Computed properties of La3Hg3Sb4 (I-43d)

This crystal was modelled from La3Au3Sb4 (I-43d) by replacing Au by Hg.

Structure relaxed by r2SCAN in the program VASP. Relaxed separately: PBEsol (VASP) and the machine-learned potential PET-OMat-S.

Computing times, on virtual CPUs of a shared Intel Xeon server
Method | k-points | One run
r2SCAN (VASP) | 5×5×5 | 4.1 min on 16 CPUs
PBEsol (VASP) | 5×5×5 | 3.1 min on 12 CPUs
r2SCAN+D4 (VASP) | 5×5×5 | 3.5 min on 16 CPUs
HSE06 (VASP) | 3×3×3 | 46 min on 16 CPUs
PET-OMat-S | n/a | 1 s on 1 CPU
One run is the wall time to compute the 20-atom cell from scratch, at fixed geometry with those k-points, plus any analysis of its bands, orbitals and charges, which differs between methods.

The density of states is a broadened average over interpolated bands, and can be 20% or more from the value at the Fermi level itself.

data_La3Hg3Sb4
_symmetry_space_group_name_H-M 'I-43d'
_symmetry_Int_Tables_number 220
_cell_length_a 10.506
_cell_length_b 10.506
_cell_length_c 10.506
_cell_angle_alpha 90
_cell_angle_beta 90
_cell_angle_gamma 90
loop_
_atom_site_label
_atom_site_fract_x
_atom_site_fract_y
_atom_site_fract_z
Sb1 0.1574 0.1574 0.1574
La1 0 0.25 0.875
Hg1 0 0.25 0.375

At 0 K, PET-OMat-S finds no imaginary vibration at the zone centre.

Property | Method and value
Formation energy (eV/atom) | r2SCAN gives −0.704, PBEsol gives −0.651, PET-OMat-S gives −0.615
Volume per atom (Å³) | r2SCAN gives 28.99, PBEsol gives 27.75, PET-OMat-S gives 29.28
Bulk modulus (GPa) | PET-OMat-S gives 56
Density of states within 0.4 eV of E_F (states/eV per atom) | r2SCAN gives 0.53, PBEsol gives 0.55

It has no band gap in r2SCAN.